Relaxed structures: AgAu2InSb2

One point defect at a time was put into AgAu2InSb2: In vacancy; Sb vacancy (site 2 of 2); Au vacancy. The perfect cell has 24 atoms. Its lattice was held, and the atoms relaxed.

A neutral In vacancy in AgAu2InSb2 (P-4m2), 24-atom cell, relaxed in r2SCAN:
{"group": "I-4m2", "cell": {"a": 9.299, "c": 13.23}, "sites": [["Ag", "8h", 0.2426, 0.2574, 0.75], ["Au", "8i", 0, 0.2484, 0.8836], ["Au", "8i", 0, 0.2486, 0.3703], ["In", "2a", 0, 0, 0], ["In", "4f", 0, 0.5, 0.0041], ["Sb", "2c", 0, 0.5, 0.25], ["Sb", "2d", 0, 0.5, 0.75], ["Sb", "4e", 0, 0, 0.2518], ["Sb", "8g", 0.2381, 0.2381, 0.5]]}

A neutral In vacancy in AgAu2InSb2 (P-4m2), 24-atom cell, relaxed in PBEsol:
{"group": "I-4m2", "cell": {"a": 9.217, "c": 13.136}, "sites": [["Ag", "8h", 0.2445, 0.2555, 0.75], ["Au", "8i", 0, 0.2478, 0.8813], ["Au", "8i", 0, 0.2486, 0.3713], ["In", "2a", 0, 0, 0], ["In", "4f", 0, 0.5, 0.0028], ["Sb", "2c", 0, 0.5, 0.25], ["Sb", "2d", 0, 0.5, 0.75], ["Sb", "4e", 0, 0, 0.2531], ["Sb", "8g", 0.2391, 0.2391, 0.5]]}

A neutral Sb vacancy (site 2 of 2) in AgAu2InSb2 (P-4m2), 24-atom cell, relaxed in r2SCAN:
{"group": "I-4m2", "cell": {"a": 9.299, "c": 13.23}, "sites": [["Ag", "8g", 0.2349, 0.2349, 0.5], ["Au", "8i", 0, 0.2224, 0.6456], ["Au", "8i", 0, 0.2712, 0.1109], ["In", "2c", 0, 0.5, 0.25], ["In", "2d", 0, 0.5, 0.75], ["In", "4e", 0, 0, 0.1882], ["Sb", "2b", 0, 0, 0.5], ["Sb", "4f", 0, 0.5, 0.5177], ["Sb", "8h", 0.2417, 0.2583, 0.25]]}

A neutral Sb vacancy (site 2 of 2) in AgAu2InSb2 (P-4m2), 24-atom cell, relaxed in PBEsol:
{"group": "I-4m2", "cell": {"a": 9.217, "c": 13.136}, "sites": [["Ag", "8g", 0.2373, 0.2373, 0.5], ["Au", "8i", 0, 0.2271, 0.6414], ["Au", "8i", 0, 0.2689, 0.1122], ["In", "2c", 0, 0.5, 0.25], ["In", "2d", 0, 0.5, 0.75], ["In", "4e", 0, 0, 0.1969], ["Sb", "2b", 0, 0, 0.5], ["Sb", "4f", 0, 0.5, 0.5162], ["Sb", "8h", 0.2426, 0.2574, 0.25]]}

A neutral Au vacancy in AgAu2InSb2 (P-4m2), 24-atom cell, relaxed in r2SCAN:
{"group": "Imm2", "cell": {"a": 9.299, "b": 9.299, "c": 13.23}, "sites": [["Ag", "4d", 0, 0.2076, 0.7776], ["Ag", "4d", 0, 0.2622, 0.234], ["Au", "2a", 0, 0, 0.3643], ["Au", "2b", 0, 0.5, 0.3771], ["Au", "2b", 0, 0.5, 0.8714], ["Au", "8e", 0.2312, 0.2509, 0.6277], ["In", "4c", 0.2283, 0, 0.9905], ["In", "4c", 0.2461, 0.5, 0.0014], ["Sb", "4c", 0.2429, 0, 0.7548], ["Sb", "4c", 0.2448, 0.5, 0.7479], ["Sb", "4d", 0, 0.239, 0.0001], ["Sb", "4d", 0, 0.2487, 0.4941]]}

A neutral Au vacancy in AgAu2InSb2 (P-4m2), 24-atom cell, relaxed in PBEsol:
{"group": "Imm2", "cell": {"a": 9.217, "b": 9.217, "c": 13.136}, "sites": [["Ag", "4d", 0, 0.2458, 0.2332], ["Ag", "4d", 0, 0.285, 0.7781], ["Au", "2a", 0, 0, 0.3677], ["Au", "2a", 0, 0, 0.8753], ["Au", "2b", 0, 0.5, 0.3658], ["Au", "8e", 0.2299, 0.2491, 0.6279], ["In", "4c", 0.2311, 0.5, 0.9907], ["In", "4c", 0.248, 0, 0.0029], ["Sb", "4c", 0.2347, 0.5, 0.7555], ["Sb", "4c", 0.244, 0, 0.7488], ["Sb", "4d", 0, 0.2482, 0.4907], ["Sb", "4d", 0, 0.2607, 0.0022]]}
